Crystal record: Eu3SrTa4O14 (Immm)

The starting structure is that of BaSrTa2O7 (Immm), with Ba replaced by Eu, and the Sr on one of its sites replaced by Eu.

VASP relaxed the atoms and the lattice in PBE+U, with PBE PAW potentials (O, Sr_sv, Eu, Ta_pv), a 520 eV cutoff, Gaussian smearing of 0.05 eV, U = 6 eV on Eu f and 6×6×6 k-points along the computed cell's own vectors. The spins are collinear and spin–orbit coupling is left out, so no moment has an orbital part. An atom's moment is the part within a sphere round it, so the atoms' moments needn't add up to the cell's. In a test, a search of spin orders like the one below ended with antiparallel spins for three in four known antiferromagnets, and with parallel ones for seven in eight ferromagnets.

Computing times, on virtual CPUs of a shared Intel Xeon server
Method | k-points | Work | Runs | Total CPU time
PBE+U (VASP) | 6×6×6 | 1 cell of 22 atoms, relaxed | 5 | 36 h
A total includes any relaxation, mostly from another method's geometry, and further runs for band edges, spin states, other properties or references, whose cells and meshes can differ.

The PBE+U formation energy is against the pure elements, each relaxed by the same method. It includes the fitted corrections of Wang et al. (2021) that the Materials Project uses: −0.687 eV for each O. In a test on known compounds, such values lay typically 0.05 eV per atom from measured enthalpies, and over 0.18 in one case of ten. It doesn't show whether the crystal is stable against other compounds.

The crystal is orthorhombic (Immm). Its 22-atom cell in POSCAR format:
Eu3SrTa4O14
1.0
-4.0073 0 0
0 7.8253 0
2.0036 -3.9126 -9.9018
O Sr Eu Ta
14 1 3 4
Direct
0.0799 0.0799 0.1599
0.5957 0.3437 0.1914
0.4043 0.1523 0.8086
0.1991 0.3906 0.3982
0 0.7074 0
0.5957 0.8477 0.1914
0.8009 0.9924 0.6018
0 0.2926 0
0.8009 0.6094 0.6018
0.1226 0.6226 0.2452
0.9201 0.9201 0.8401
0.4043 0.6563 0.8086
0.1991 0.0076 0.3982
0.8774 0.3774 0.7548
0.5 0 0
0.5 0.5 0
0.2594 0.7594 0.5188
0.7406 0.2406 0.4812
0.893 0.6459 0.786
0.893 0.1401 0.786
0.107 0.3541 0.214
0.107 0.8599 0.214

Spin moments in μB, in the same order of atoms:
PBE+U: 0.00 0.00 0.00 −0.02 −0.02 0.00 −0.02 −0.02 −0.02 −0.01 0.00 0.00 −0.02 −0.01 0.00 6.70 6.73 6.73 0.01 0.01 0.01 0.01

Net spin moment of the 22-atom cell: PBE+U gives 21.00 μB
Formation energy: PBE+U gives −3.476 eV/atom
Volume: PBE+U gives 14.11 Å³ per atom

In PBE+U the state given has parallel spins, and a gap at the computed k-points. Its spins started with sizes of 7 μB on Eu. The crystal was first relaxed from a start with parallel spins, and two other patterns of signs were then tried at that geometry. The first state is the one given. The nearest other had antiparallel spins that don't cancel, with a net moment of 7.00 μB for this cell, and lay within 1 meV per atom of Eu of it, above or below. So small a difference leaves the true order open. The relaxation kept the symmetry of the atoms and their starting spins. Any distortions of under 0.02 Å were then averaged out.